Sc3CoRh2Pt6 (C2/m)

This crystal was derived from ScRhPt2 (P4/mmm) by replacing 33.3% of the Rh by Co in an ordered pattern.

How was it computed?
Our DFT code relaxed the cell in PBEsol, with our DFT code's soft PAW datasets, plane waves to 420 eV, Gaussian smearing of 0.1 eV. That geometry also served for r2SCAN+SOC (VASP). A copy was also relaxed with the hybrid HSE06 (our DFT code).

Computing times, on virtual CPUs of a shared AMD EPYC server
Method | k-points | One run
PBEsol (our DFT code) | 7×7×5 | 1.8 min on 2 CPUs
r2SCAN (our DFT code) | 7×7×5 | 2.3 min on 2 CPUs
r2SCAN+SOC (VASP) | 7×7×5 | not given
HSE06 (our DFT code) | 7×7×5 | 1.8 min on 16 CPUs
HISS (our DFT code) | 7×7×5 | 2 min on 16 CPUs
PBEsol+DMFT (w2dynamics) | 8×8×6 | not given
One run is the wall time to compute the 12-atom cell from scratch, at fixed geometry with those k-points, plus any analysis of its bands, orbitals and charges, which differs between methods. DMFT's k-points and times are for primitive cells, which can have fewer atoms, and one run covers its bands and all the iterations of its loop.

HSE06 tends to make a metal's bands too wide and its moments too large, so a GGA is often nearer to measurement. Bulk Sc3CoRh2Pt6 was computed with parallel spins. At its relaxed geometry under PBEsol, the lower of two antiparallel starts ends within 15 meV per magnetic atom, so the true order is left open.

What does the calculation predict?
Property | Method and value
Formation energy (eV/atom) | PBEsol gives −0.868
Spin moment per atom (μB) | PBEsol gives 0.15, HSE06 gives 0.28, r2SCAN+SOC gives 0.21
Volume per atom (Å³) | PBEsol gives 14.91
Bulk modulus (GPa) | PBEsol gives 212

It has no band gap in PBEsol, and the states at the Fermi level are mainly Pt d, Co d and Rh d. It has none in HSE06 or HISS either. Local-orbital PBEsol in the program CP2K has no result, as it failed a test of convergence. Dynamical mean-field theory (PBEsol+DMFT in w2dynamics; U = 7.3 eV and J = 0.88 eV on Co d; U = 4.5 eV and J = 0.67 eV on Rh d) describes the paramagnet at 600 K. Such results depend on U and J. The paramagnet is a metal whose quasiparticles are damped, so its mass enhancement is rough. It has a mass enhancement of 2.2 and unscreened d moments of up to 1.5 μB.

What is known of its stability?
At 0 K, PBEsol finds no imaginary vibration at the zone centre, though r2SCAN in our DFT code finds it unstable, with imaginary vibration at the zone centre (down to 206i cm⁻¹). Its PBEsol energy of mixing from ScRhPt2 and ScCoPt2 in the P4/mmm structure is +5 meV/atom.

Where are the atoms?
Monoclinic, C2/m (No. 12), with a = 9.600 Å, b = 5.513 Å, c = 6.763 Å, β = 90.4°
Sc 4i (0.331, 0, 0.165), 2c (0, 0, 1/2)
Co 2d (0, 1/2, 1/2)
Rh 4i (0.168, 0, 0.832)
Pt 4f (1/4, 1/4, 1/2), 8j (0.081, 0.252, 0.171)